Computed properties of HfNb2N3 (Immm)

This crystal was modelled from HfZr2N3 (Immm; itself made from ZrN by substitution) by replacing Zr by Nb.

We optimised the atoms and lattice with plane-wave PBEsol in VASP, keeping the symmetry. For comparison we relaxed it with the machine-learned potential SevenNet-0.

Computing times, on virtual CPUs of a shared server
Method | k-points | One run
PBEsol (VASP) | 12×12×12 | 3.8 min on 1 CPU
r2SCAN+rVV10 (VASP) | 12×12×12 | 4.6 min on 4 CPUs
SevenNet-0 | n/a | under 1 s on 1 CPU
One run is the wall time to compute the 6-atom cell from scratch, at fixed geometry with those k-points, plus any analysis of its bands, orbitals and charges, which differs between methods.

A machine-learned potential finds that this structure, once disturbed, distorts and gains at least 15 meV per atom. The density of states is a broadened average over interpolated bands, and can be 20% or more from the value at the Fermi level itself.

The crystal is orthorhombic (Immm). Its primitive cell in POSCAR format:
HfNb2N3
1.0
-3.1086 0 0
0 4.3889 0
1.5543 -2.1945 -4.7651
N Nb Hf
3 2 1
Direct
0 0 0
0.3418 0.3418 0.6836
0.6582 0.6582 0.3164
0.3206 0.8206 0.6413
0.6794 0.1794 0.3587
0 0.5 0

Formation energy (eV/atom): PBEsol gives −1.498, SevenNet-0 gives −1.243
Volume per atom (Å³): PBEsol gives 10.84, SevenNet-0 gives 11.37
Density of states at E_F (states/eV per atom): PBEsol gives 0.31

It has no band gap in PBEsol, and the states at the Fermi level are mainly Nb d.

At 0 K, SevenNet-0 finds it unstable, with imaginary vibration at the zone centre (down to 123i cm⁻¹).